Relaxed structures: C10H12N4O5S

In C10H12N4O5S, every S atom was replaced by Se or Te. Each began in the structure of C10H12N4O5S, and the atoms and the lattice relaxed within its symmetry.

C10H12N4O5S (P1), relaxed in HSE06+D3 (VASP):
32
Lattice="5.1976 0.0316 -0.0025 -1.133 7.0582 0.0661 -1.0856 -3.3325 8.1081" pbc="T T T"
C 4.422 0.483 0.303
H 1.389 4.279 0.265
C 0.51 1.269 0.354
C 0.259 2.733 0.612
H 3.727 5.455 0.638
H 3.587 1.058 0.705
O 1.487 3.43 0.739
C 3.559 6.33 1.265
O 1.319 0.739 1.401
H -0.333 2.837 1.526
C 0.783 -0.44 1.946
H 0.375 5.812 1.916
H 2.737 6.118 1.944
H 2.308 2.853 2.492
N 0.665 -0.256 3.395
N 4.132 1.379 3.355
N 2.493 2.976 3.481
H 2.086 3.798 3.913
O 1.328 5.433 3.941
C -0.139 0.67 4.018
C 3.462 2.283 4.058
C 1.616 -0.817 4.225
C 0.168 0.823 5.363
N -1.455 2.502 5.372
S 1.455 -0.219 5.86
H 3.142 3.156 5.931
C -0.479 1.835 6.082
H 1.089 3.35 7.138
O 1.919 3.868 7.125
O -0.237 2.194 7.263
H -0.03 -2.184 7.522
H -1.418 -0.203 7.888

C10H12N4O5S (P1), relaxed in rVV10 (our DFT code):
32
Lattice="5.1803 0.0437 0.0261 -1.1125 7.0896 0.1121 -1.0456 -3.291 8.0331" pbc="T T T"
C 4.398 0.517 0.332
C 0.511 1.296 0.336
H 1.417 4.33 0.301
C 0.268 2.766 0.632
H 3.736 5.498 0.676
H 3.559 1.086 0.751
O 1.529 3.457 0.758
C 3.571 6.368 1.324
O 1.364 0.739 1.373
H -0.308 2.858 1.567
C 0.812 -0.455 1.927
H 0.428 5.821 1.937
H 2.753 6.146 2.016
H 2.279 2.862 2.472
N 0.704 -0.264 3.398
N 4.118 1.373 3.368
N 2.438 2.969 3.48
H 2.072 3.83 3.895
C -0.116 0.67 4.021
O 1.47 5.522 3.984
C 3.44 2.298 4.064
C 1.703 -0.784 4.227
C 0.198 0.857 5.373
N 3.739 2.595 5.378
S 1.53 -0.164 5.894
H 3.132 3.235 5.936
C -0.451 1.891 6.08
H 1.091 3.468 7.126
O 1.93 3.995 7.098
O -0.206 2.286 7.266
H -0.001 -2.1 7.411
H -1.376 -0.097 7.845

C10H12N4O5S (P1), relaxed in r2SCAN+D3(BJ) (our DFT code):
32
Lattice="5.176 0.0223 0.0044 -1.1407 7.0542 0.0445 -1.0643 -3.3504 8.0602" pbc="T T T"
C 4.392 0.491 0.304
C 0.511 1.273 0.339
H 1.409 4.283 0.265
C 0.274 2.742 0.585
H 3.684 5.451 0.588
H 3.566 1.07 0.717
O 1.517 3.421 0.714
C 3.522 6.317 1.229
O 1.316 0.747 1.4
H -0.321 2.859 1.497
C 0.786 -0.451 1.92
H 0.374 5.801 1.853
H 2.707 6.103 1.914
H 2.281 2.8 2.464
N 4.105 1.324 3.335
N 0.673 -0.286 3.379
N 2.449 2.916 3.459
H 2.068 3.753 3.883
O 1.367 5.44 3.889
C -0.139 0.636 4.002
C 3.433 2.234 4.035
C 1.651 -0.827 4.201
N -1.458 2.483 5.34
C 0.167 0.8 5.351
S 1.48 -0.225 5.855
H 3.112 3.132 5.898
C -0.485 1.815 6.066
O 1.887 3.872 7.049
H 1.058 3.356 7.077
O -0.257 2.184 7.247
H -0.006 -2.214 7.46
H -1.369 -0.209 7.806

C10H12N4O5Se (P1), relaxed in rVV10 (our DFT code):
32
Lattice="5.2168 -0.0082 0.0177 -1.1936 7.0777 0.0145 -1.0323 -3.3834 8.146" pbc="T T T"
C 4.402 0.482 0.339
H 1.377 4.345 0.255
C 0.479 1.31 0.361
C 0.251 2.783 0.643
H 3.658 5.449 0.55
O 1.519 3.471 0.702
H 3.559 1.041 0.763
C 3.497 6.309 1.213
O 1.325 0.755 1.401
H -0.285 2.895 1.6
H 0.325 5.81 1.791
C 0.788 -0.464 1.918
H 2.682 6.074 1.905
H 2.349 2.74 2.454
N 0.703 -0.329 3.399
N 4.184 1.272 3.378
N 2.51 2.874 3.455
O 1.332 5.349 3.761
H 2.113 3.724 3.861
C -0.106 0.6 4.053
C 3.49 2.191 4.063
C 1.692 -0.935 4.174
C 0.163 0.769 5.416
N -1.464 2.483 5.369
H 3.135 3.11 5.934
Se 1.555 -0.383 6.04
C -0.499 1.801 6.113
H 1.035 3.35 7.133
O 1.874 3.876 7.11
O -0.282 2.185 7.309
H -0.022 -2.19 7.549
H -1.41 -0.182 7.986

C10H12N4O5Se (P1), relaxed in r2SCAN+D3(BJ) (our DFT code):
32
Lattice="5.2246 -0.0288 0.0023 -1.2233 7.0161 -0.0387 -1.0447 -3.413 8.1692" pbc="T T T"
H 1.37 4.293 0.227
C 4.414 0.448 0.32
C 0.484 1.28 0.368
H 3.629 5.369 0.49
C 0.255 2.752 0.594
H 3.583 1.019 0.736
O 1.504 3.431 0.669
C 3.466 6.226 1.143
O 1.278 0.761 1.438
H -0.31 2.89 1.522
H 0.277 5.765 1.735
H 2.652 5.998 1.827
C 0.766 -0.462 1.921
H 2.355 2.676 2.457
N 0.67 -0.35 3.389
N 4.181 1.225 3.356
N 2.533 2.825 3.442
O 1.226 5.247 3.702
H 2.112 3.646 3.858
C -0.129 0.572 4.038
C 3.495 2.133 4.043
C 1.638 -0.968 4.16
C 0.136 0.726 5.395
N -1.475 2.427 5.357
H 3.134 3.02 5.902
Se 1.507 -0.418 5.996
C -0.525 1.742 6.099
H 1.023 3.241 7.098
O 1.858 3.749 7.081
O -0.323 2.104 7.287
H -0.011 -2.283 7.603
H -1.39 -0.275 7.933

C10H12N4O5Te (P1), relaxed in rVV10 (our DFT code):
32
Lattice="5.3164 -0.0726 0.0256 -1.3002 6.9481 -0.1319 -1.0004 -3.4757 8.4011" pbc="T T T"
H 1.272 4.344 0.094
C 4.476 0.394 0.413
C 0.442 1.302 0.427
H 3.668 5.241 0.431
O 1.478 3.485 0.548
C 0.219 2.782 0.656
H 3.623 0.932 0.848
C 3.496 6.083 1.114
O 1.287 0.777 1.48
H 0.247 5.692 1.635
H -0.219 2.946 1.654
H 2.692 5.814 1.806
C 0.794 -0.484 1.955
H 2.433 2.432 2.502
N 0.732 -0.416 3.44
N 4.331 1.117 3.445
N 2.639 2.69 3.467
O 1.164 5.009 3.516
H 2.166 3.52 3.835
C -0.07 0.502 4.126
C 3.606 2.023 4.112
C 1.7 -1.123 4.164
N -1.486 2.379 5.415
C 0.153 0.66 5.502
H 3.191 2.917 5.982
C -0.545 1.682 6.179
Te 1.612 -0.657 6.271
H 1.022 3.093 7.287
O 1.88 3.591 7.285
O -0.38 2.05 7.39
H -0.031 -2.321 7.873
H -1.487 -0.321 8.297

C10H12N4O5Te (P1), relaxed in r2SCAN+D3(BJ) (our DFT code):
32
Lattice="5.3212 -0.0817 -0.0044 -1.3131 6.8988 -0.1677 -1.0431 -3.5003 8.4143" pbc="T T T"
H 1.289 4.283 0.088
C 4.479 0.377 0.375
C 0.447 1.267 0.428
H 3.627 5.185 0.384
O 1.48 3.428 0.525
C 0.232 2.745 0.604
H 3.642 0.934 0.8
C 3.461 6.03 1.052
O 1.237 0.772 1.51
H -0.243 2.933 1.573
H 0.193 5.651 1.6
H 2.656 5.781 1.738
C 0.758 -0.481 1.958
H 2.468 2.461 2.478
N 0.688 -0.429 3.429
N 4.322 1.101 3.408
N 2.673 2.693 3.439
O 1.066 4.931 3.473
H 2.171 3.477 3.836
C 1.632 -1.15 4.149
C -0.103 0.484 4.112
C 3.607 1.997 4.077
N -1.509 2.327 5.408
C 0.111 0.618 5.483
H 3.182 2.852 5.938
Te 1.54 -0.696 6.225
C -0.587 1.623 6.169
H 0.99 3.004 7.249
O 1.839 3.488 7.248
O -0.437 1.963 7.373
H -0.051 -2.415 7.911
H -1.483 -0.408 8.226
